InNi2Ga (P4/mmm)

This crystal was built from MgNi2Ga (P4/mmm) by replacing Mg by In.

The geometry is from r2SCAN (our DFT code, 500 eV cutoff) under symmetry constraints. Values from the hybrid HSE06 (our DFT code) follow a separate relaxation.

Computing times, on virtual CPUs of a shared AMD EPYC server
Method | k-points | One run
r2SCAN (our DFT code) | 12×12×6 | 22 s on 1 CPU
r2SCAN+rVV10 (our DFT code) | 12×12×6 | 22 s on 1 CPU
HSE06 (our DFT code) | 10×10×5 | 50 s on 2 CPUs
PBEsol+DMFT (w2dynamics) | 22×22×10 | not given
One run is the wall time to compute the 4-atom cell from scratch, at fixed geometry with those k-points, plus any analysis of its bands, orbitals and charges, which differs between methods. DMFT's k-points and times are for primitive cells, which can have fewer atoms, and one run covers its bands and all the iterations of its loop.

The properties listed below are for a state with no moment on Ni. The plasma energy is the unscreened one, from the bands' slopes on the Fermi surface, which was sampled on a fine grid of its own, and not on the k-mesh. It is not the plasmon's energy, which is shifted by transitions between bands. Among metals that have been measured, Drude fits to optical data mostly come within 10% of such values for simple and noble metals. They are up to about 40% lower for transition metals and their compounds, and lower still for strongly correlated ones. The mean over directions is a root mean square. The resistivity is only the part that phonons cause in a perfect, ordered crystal, by the Boltzmann equation with harmonic phonons and no thermal expansion. In tests, half of 74 compounds measured 1.1 to 2 times r2SCAN's value, or 1.2 to 2.1 times PBEsol's, in part from their defects. A quarter measured more, carbides often several times as much, and a few about a third less than was computed. The mean over directions is the inverse of the mean conductivity, and is near a polycrystal's value. HSE06 tends to make a metal's bands too wide and its moments too large, so a GGA is often nearer to measurement.

The crystal is tetragonal (P4/mmm). Its primitive cell in fractional coordinates:
a, b, c = 2.94, 2.94, 6.266 Å; α, β, γ = 90°, 90°, 90°
In 0 0 0
Ni 0.5 0.5 0.2856
Ni 0.5 0.5 0.7144
Ga 0 0 0.5

Property | r2SCAN | HSE06
Formation energy (eV/atom) | −0.241 | −0.324
Volume per atom (Å³) | 13.54 | 13.58
Resistivity from phonons at 300 K (mean over directions), in μΩ cm | 10.24 | n/a
Drude plasma energy (mean over directions), in eV | 6.61 | n/a

It has no band gap in r2SCAN, and the states at the Fermi level are mainly Ni d. It has none in HSE06 either. VdW-DF2 in the program VASP disagrees on the volume per atom, giving 15.47 Å³. Dynamical mean-field theory (PBEsol+DMFT in w2dynamics; U = 8.5 eV and J = 0.93 eV on Ni d) describes the paramagnet at 600 K. Such results depend on U and J. The paramagnet is a Fermi liquid. It has a mass enhancement of 1.2 and no large unscreened d moment.

At 0 K, r2SCAN finds no imaginary vibration in a supercell of 128 atoms.